Cubic Ta6SnGe from first principles

The starting structure is that of Nb6GaGe (Pm-3), with Ga replaced by Sn and Nb replaced by Ta.

VASP relaxed the cell in PBEsol, with PBE PAW potentials (Ge_d, Sn_d, Ta_pv), a 500 eV cutoff, Gaussian smearing of 0.1 eV. A copy was also relaxed with the machine-learned potential PET-OMat-S.

Computing times, on virtual CPUs of a shared server
Method | k-points | One run
PBEsol (VASP) | 7×7×7 | 1.7 min on 1 CPU
PET-OMat-S | n/a | under 1 s on 1 CPU
One run is the wall time to compute the 8-atom cell from scratch, at fixed geometry with those k-points, plus any analysis of its bands, orbitals and charges, which differs between methods.

The density of states is a broadened average over interpolated bands, and can be 20% or more from the value at the Fermi level itself.

The crystal is cubic (Pm-3). Its primitive cell in JSON:
{"lattice_angstrom": [[-5.1941, 0.0, 0.0], [0.0, -5.1941, 0.0], [0.0, 0.0, 5.1941]], "species": ["Ge", "Sn", "Ta", "Ta", "Ta", "Ta", "Ta", "Ta"], "fractional": [[0.0, 0.0, 0.0], [0.5, 0.5, 0.5], [0.0, 0.7529, 0.5], [0.5, 0.0, 0.2471], [0.2471, 0.5, 0.0], [0.0, 0.2471, 0.5], [0.5, 0.0, 0.7529], [0.7529, 0.5, 0.0]]}

Property | Method and value
Formation energy (eV/atom) | PBEsol gives −0.118, PET-OMat-S gives −0.087
Volume per atom (Å³) | PBEsol gives 17.52, PET-OMat-S gives 18.16
Bulk modulus (GPa) | PET-OMat-S gives 182
Density of states at E_F (states/eV per atom) | PBEsol gives 1.14
Highest phonon at Γ (cm⁻¹) | PBEsol gives 198, PET-OMat-S gives 209

It has no band gap in PBEsol, and the states at the Fermi level are mainly Ta d.

At 0 K, PBEsol finds it unstable, with imaginary vibration at the zone centre (down to 47i cm⁻¹).